Relaxed structures: GaAlP2

In GaAlP2, one Ga atom in 6 (site 2 of 3) was replaced by Zn, Ge or Sn. All runs used one cell of 24 atoms, in which the atoms and the lattice relaxed.

GaAlP2 (P1), relaxed in PBE (VASP):
24
Lattice="0 3.8863 6.3906 0.0001 3.8864 -6.3907 -10.0836 -1.9433 0.0001" pbc="T T T"
P -7.84 1.944 -5.585
Al -7.844 1.944 -3.195
Ga -1.121 1.942 -3.204
Ga -4.481 3.886 -3.198
P -8.959 0.001 -2.4
P -5.605 1.943 -2.387
P -8.959 3.887 -2.4
P -2.24 3.885 -2.39
Ga -8.963 0.001 -0.006
Al -2.241 0 0.001
Al -5.602 1.943 0.004
Ga -8.963 3.888 -0.006
Al -2.241 3.886 0.001
Al -5.602 5.829 0.004
P -4.483 -0.001 0.797
P -7.84 1.944 0.806
P -1.124 1.943 0.793
P -4.482 3.886 0.797
P -1.124 5.829 0.793
Al -7.844 1.944 3.196
Ga -1.121 1.942 3.187
Ga -4.481 3.886 3.193
P -5.605 1.943 4.004
P -2.24 3.885 4

Zn substituting for Ga (site 2 of 3) in GaAlP2 (P1), 1 in 6, relaxed in PBE (VASP):
24
Lattice="-0.0045 3.8703 6.4132 -0.0023 3.8707 -6.4135 -10.0612 -1.9265 0.0018" pbc="T T T"
P -7.819 1.945 -5.594
Al -7.816 1.941 -3.201
Ga -1.13 1.956 -3.212
Zn -4.466 3.873 -3.243
P -8.946 0.007 -2.394
P -5.592 1.949 -2.392
P -8.938 3.882 -2.397
P -2.249 3.871 -2.381
Ga -8.945 0.008 0.003
Al -2.258 0 -0.014
Al -5.584 1.917 -0.019
Ga -8.947 3.881 0
Al -2.236 3.87 -0.002
Al -5.587 5.832 -0.018
P -4.468 0.006 0.805
P -7.821 1.946 0.817
P -1.124 1.929 0.808
P -4.482 3.876 0.803
P -1.127 5.814 0.807
Al -7.815 1.95 3.209
Ga -1.124 1.916 3.203
Ga -4.499 3.873 3.198
P -5.593 1.923 4.021
P -2.242 3.868 4.005

Ge substituting for Ga (site 2 of 3) in GaAlP2 (P1), 1 in 6, relaxed in PBE (VASP):
24
Lattice="0.0058 3.8991 6.3849 0.0105 3.9101 -6.3916 -10.1031 -1.9734 0.0054" pbc="T T T"
P -7.855 1.938 -5.582
Al -7.86 1.923 -3.194
Ga -1.118 1.944 -3.206
Ge -4.49 3.896 -3.16
P -8.978 -0.02 -2.396
P -5.621 1.879 -2.374
P -8.946 3.888 -2.401
P -2.192 3.921 -2.385
Ga -8.977 -0.017 -0.005
Al -2.238 -0.004 0.002
Al -5.62 1.928 0.013
Ga -8.971 3.884 -0.006
Al -2.232 3.906 0.002
Al -5.609 5.857 0.012
P -4.486 -0.009 0.79
P -7.857 1.933 0.808
P -1.126 1.95 0.784
P -4.49 3.891 0.769
P -1.119 5.855 0.784
Al -7.856 1.937 3.195
Ga -1.102 1.961 3.174
Ga -4.458 3.885 3.162
P -5.621 1.999 4.015
P -2.233 3.898 3.995

Sn substituting for Ga (site 2 of 3) in GaAlP2 (P1), 1 in 6, relaxed in PBE (VASP):
24
Lattice="0.0139 3.9229 6.4076 0.0157 3.9419 -6.4191 -10.1859 -2.0046 0.0043" pbc="T T T"
P -7.922 1.942 -5.605
Al -7.967 1.911 -3.214
Ga -1.105 1.956 -3.218
Sn -4.519 3.9 -3.142
P -9.062 -0.037 -2.404
P -5.753 1.773 -2.359
P -8.989 3.915 -2.412
P -2.073 3.963 -2.345
Ga -9.049 -0.033 -0.004
Al -2.233 -0.006 -0.024
Al -5.684 1.924 0.016
Ga -9.034 3.9 -0.005
Al -2.217 3.934 0.031
Al -5.66 5.891 0.01
P -4.506 -0.021 0.695
P -4.519 3.905 0.736
P -7.927 1.931 0.809
P -1.127 1.953 0.792
P -1.112 5.905 0.789
Ga -4.475 3.895 3.148
Al -7.94 1.95 3.199
Ga -1.066 1.989 3.187
P -2.235 3.926 3.986
P -5.729 2.095 4.052
